Crystal record: ScZn2Ga (Cmcm)

ScZn2Ga was built from YZn2Al (Cmcm) by replacing Al by Ga, then replacing Y by Sc.

Method
VASP relaxed the cell in r2SCAN, with PBE PAW potentials (Sc_sv, Zn, Ga_d), a 500 eV cutoff, Gaussian smearing of 0.1 eV. A copy was also relaxed with PBEsol (VASP) and the machine-learned potential PET-OMat-S.

Computing times, on virtual CPUs of a shared Intel Xeon server
Method | k-points | One run
r2SCAN (VASP) | 9×9×5 | not given
r2SCAN (GPAW) | 9×9×5 | 3.6 min on 8 CPUs
PBEsol (VASP) | 9×9×5 | not given
PET-OMat-S | n/a | under 1 s on 1 CPU
One run is the wall time to compute the 8-atom cell from scratch, at fixed geometry with those k-points, plus any analysis of its bands, orbitals and charges, which differs between methods.

The density of states is a broadened average over interpolated bands, and can be 20% or more from the value at the Fermi level itself.

Structure
data_ScZn2Ga
_symmetry_space_group_name_H-M 'Cmcm'
_symmetry_Int_Tables_number 63
_cell_length_a 4.177
_cell_length_b 9.808
_cell_length_c 6.458
_cell_angle_alpha 90
_cell_angle_beta 90
_cell_angle_gamma 90
loop_
_atom_site_label
_atom_site_fract_x
_atom_site_fract_y
_atom_site_fract_z
Ga1 0 0.2039 0.25
Zn1 0 0.6208 0.0539
Sc1 0 0.0878 0.75

Stability
At 0 K, PET-OMat-S finds no imaginary vibration in a supercell of 64 atoms.

Properties
Formation energy (eV/atom): r2SCAN gives −0.441, PBEsol gives −0.418, PET-OMat-S gives −0.388
Volume per atom (Å³): r2SCAN gives 16.53, PBEsol gives 16.19, PET-OMat-S gives 17.01
Bulk modulus (GPa): PET-OMat-S gives 80
Density of states at E_F (states/eV per atom): r2SCAN gives 0.31, PBEsol gives 0.33

It has no band gap in r2SCAN.